Relaxed structures: CsMnAs

One point defect at a time was put into CsMnAs: Mn-on-As antisite; Cs vacancy. The perfect cell has 24 atoms. Its lattice was held, and the atoms relaxed.

A neutral Mn-on-As antisite in CsMnAs (P4/nmm), 24-atom cell, spin-polarized, relaxed in PBEsol (VASP) (doubtful: this method may have relaxed the cell to another structure than the given one):
24
Lattice="0 8.1795 0 -8.1795 0 0 4.0898 4.0898 12.4339" pbc="T T T"
Mn -2.045 2.013 0.041
Mn -2.045 6.167 0.041
Mn -7.896 4.09 0.127
Mn -4.373 4.09 0.127
As -4.101 1.995 1.351
As 0.011 1.995 1.351
As -4.101 6.184 1.351
As 0.011 6.184 1.351
Cs -2.045 4.09 3.273
Cs -6.135 4.09 3.408
Cs -6.135 8.18 3.382
Cs -2.045 8.18 3.401
Cs -4.111 6.125 9.036
Cs 0.021 6.125 9.036
Cs -4.111 10.234 9.036
Cs 0.021 10.234 9.036
As -2.045 8.18 10.922
As -2.045 4.09 10.958
As 2.045 4.09 11.086
Mn 2.045 8.18 11.442
Mn -4.054 4.09 12.363
Mn -0.036 4.09 12.363
Mn -2.045 6.106 12.362
Mn -2.045 10.253 12.362

A neutral Mn-on-As antisite in CsMnAs (P4/nmm), 24-atom cell, spin-polarized, relaxed in r2SCAN (our DFT code) (doubtful: this method may have relaxed the cell to another structure than the given one):
24
Lattice="0 8.6679 0 -8.6679 0 0 4.3339 4.3339 13.0924" pbc="T T T"
Mn -2.167 1.98 0.095
Mn -2.167 6.688 0.095
Mn -8.333 4.334 0.184
Mn -4.669 4.334 0.184
As -4.348 2.144 1.356
As 0.014 2.144 1.356
As -4.348 6.524 1.356
As 0.014 6.524 1.356
Cs -2.167 4.334 3.293
Cs -6.501 8.668 3.336
Cs -2.167 8.668 3.412
Cs -6.501 4.334 3.495
Cs -4.326 6.47 9.669
Cs -0.008 6.47 9.669
Cs -4.326 10.866 9.669
Cs -0.008 10.866 9.669
As -2.167 4.334 11.576
As -2.167 8.668 11.584
As 2.167 4.334 11.658
Mn 2.167 8.668 12.1
Mn -4.294 4.334 12.999
Mn -0.04 4.334 12.999
Mn -2.167 6.452 12.997
Mn -2.167 10.884 12.997

A neutral Cs vacancy in CsMnAs (P4/nmm), 24-atom cell, spin-polarized, relaxed in PBEsol (VASP) (doubtful: this method may have relaxed the cell to another structure than the given one):
{"group": "I4mm", "cell": {"a": 8.18, "c": 24.868}, "sites": [["As", "2a", 0, 0, 0.4438], ["As", "2a", 0, 0, 0.9451], ["As", "4b", 0, 0.5, 0.4444], ["As", "8c", 0.2499, 0.2499, 0.0551], ["Cs", "2a", 0, 0, 0.6333], ["Cs", "4b", 0, 0.5, 0.1349], ["Cs", "8c", 0.2496, 0.2496, 0.866], ["Mn", "8d", 0, 0.2494, 0.4997], ["Mn", "8d", 0, 0.2504, 0.0004]]}

A neutral Cs vacancy in CsMnAs (P4/nmm), 24-atom cell, spin-polarized, relaxed in r2SCAN (our DFT code) (doubtful: this method may have relaxed the cell to another structure than the given one):
23
Lattice="0 8.6679 0 -8.6679 0 0 4.3339 4.3339 13.0924" pbc="T T T"
Mn -6.501 2.157 0.019
Mn -6.501 6.511 0.019
Mn -8.656 8.668 0.019
Mn -4.346 8.668 0.019
As -4.322 2.18 1.369
As -0.012 2.18 1.369
As -4.322 6.488 1.369
As -0.012 6.488 1.369
Cs -2.167 4.334 3.227
Cs -6.501 4.334 3.251
Cs -2.167 8.668 3.252
Cs -4.327 6.494 9.838
Cs -0.007 6.494 9.838
Cs -4.327 10.842 9.838
Cs -0.007 10.842 9.838
As 2.167 8.668 11.64
As -2.167 4.334 11.687
As 2.167 4.334 11.683
As -2.167 8.668 11.682
Mn 2.167 6.509 13.065
Mn -4.341 8.668 13.064
Mn 0.007 8.668 13.064
Mn 2.167 10.827 13.065
